Relaxed structures: MnSe

In MnSe, one Mn atom in 18 was replaced by Co, Ag or Au. All runs used one cell of 36 atoms, in which the atoms and the lattice relaxed.

MnSe (P63/mmc), spin-polarized, relaxed in PBE (VASP):
{"group": "P6_3/mmc", "cell": {"a": 3.787, "c": 6.178}, "sites": [["Mn", "2a", 0, 0, 0], ["Se", "2c", "1/3", "2/3", 0.25]]}

Co substituting for Mn in MnSe (P63/mmc), 1 in 18, spin-polarized, relaxed in PBE (VASP):
{"group": "R-3m", "cell": {"a": 11.305, "c": 18.454}, "sites": [["Co", "3a", 0, 0, 0], ["Mn", "3b", 0, 0, 0.5], ["Mn", "6c", 0, 0, 0.1644], ["Mn", "6c", 0, 0, 0.3334], ["Mn", "18f", 0, 0.3305, 0], ["Mn", "18g", 0, 0.3335, 0.5], ["Se", "18h", 0.1097, 0.2194, 0.0819], ["Se", "18h", 0.1107, 0.5553, 0.0832], ["Se", "18h", 0.1109, 0.2218, 0.7502]]}

Ag substituting for Mn in MnSe (P63/mmc), 1 in 18, spin-polarized, relaxed in PBE (VASP):
{"group": "R-3m", "cell": {"a": 11.39, "c": 18.574}, "sites": [["Ag", "3a", 0, 0, 0], ["Mn", "3b", 0, 0, 0.5], ["Mn", "6c", 0, 0, 0.1652], ["Mn", "6c", 0, 0, 0.3316], ["Mn", "18f", 0, 0.3322, 0], ["Mn", "18g", 0, 0.3297, 0.5], ["Se", "18h", 0.103, 0.5515, 0.7529], ["Se", "18h", 0.11, 0.22, 0.4148], ["Se", "18h", 0.1104, 0.5552, 0.4175]]}

Au substituting for Mn in MnSe (P63/mmc), 1 in 18, spin-polarized, relaxed in PBE (VASP):
{"group": "R-3m", "cell": {"a": 11.418, "c": 18.508}, "sites": [["Au", "3a", 0, 0, 0], ["Mn", "3b", 0, 0, 0.5], ["Mn", "6c", 0, 0, 0.1647], ["Mn", "6c", 0, 0, 0.3313], ["Mn", "18f", 0, 0.3339, 0], ["Mn", "18g", 0, 0.3299, 0.5], ["Se", "18h", 0.1033, 0.5517, 0.7524], ["Se", "18h", 0.1102, 0.2205, 0.4157], ["Se", "18h", 0.1106, 0.5553, 0.4177]]}
